Crystal record: Sr2NiMoS6 (Fm-3m)

Sr2NiMoS6 was built from Sr2NiMoO6 (Fm-3m) by replacing O by S.

Structure relaxed by PBEsol in the program Quantum ESPRESSO. Also run on that structure: r2SCAN (VASP).

Computing times, on virtual CPUs of a shared server
Method | k-points | One run
PBEsol (Quantum ESPRESSO) | 6×6×6 | 2.7 min on 4 CPUs
r2SCAN (VASP) | 6×6×6 | not given
One run is the wall time to compute the 10-atom cell from scratch, at fixed geometry with those k-points, plus any analysis of its bands, orbitals and charges, which differs between methods.

A machine-learned potential finds that this structure, once disturbed, distorts and gains at least 130 meV per atom. The density of states is a broadened average over interpolated bands, and can be 20% or more from the value at the Fermi level itself. The properties listed below are for a state with no moment on Ni. The formation energy's elemental references include the S8 molecule.

Property | Method and value
Formation energy (eV/atom) | PBEsol gives −0.916
Volume per atom (Å³) | PBEsol gives 19.87
Density of states at E_F (states/eV per atom) | PBEsol gives 0.76, r2SCAN gives 0.65

It has no band gap in PBEsol, and the states at the Fermi level are mainly S p and Mo d.

The crystal is cubic (Fm-3m). Its primitive cell in JSON:
{"lattice_angstrom": [[4.6315, 3.275, 3.275], [4.6315, 3.275, -3.275], [0.0, 6.55, 0.0]], "species": ["S", "S", "S", "S", "S", "S", "Ni", "Sr", "Sr", "Mo"], "fractional": [[0.245, 0.755, 0.245], [0.755, 0.755, 0.245], [0.245, 0.245, 0.755], [0.245, 0.755, 0.755], [0.755, 0.245, 0.755], [0.755, 0.245, 0.245], [0.0, 0.0, 0.0], [0.25, 0.25, 0.25], [0.75, 0.75, 0.75], [0.5, 0.5, 0.5]]}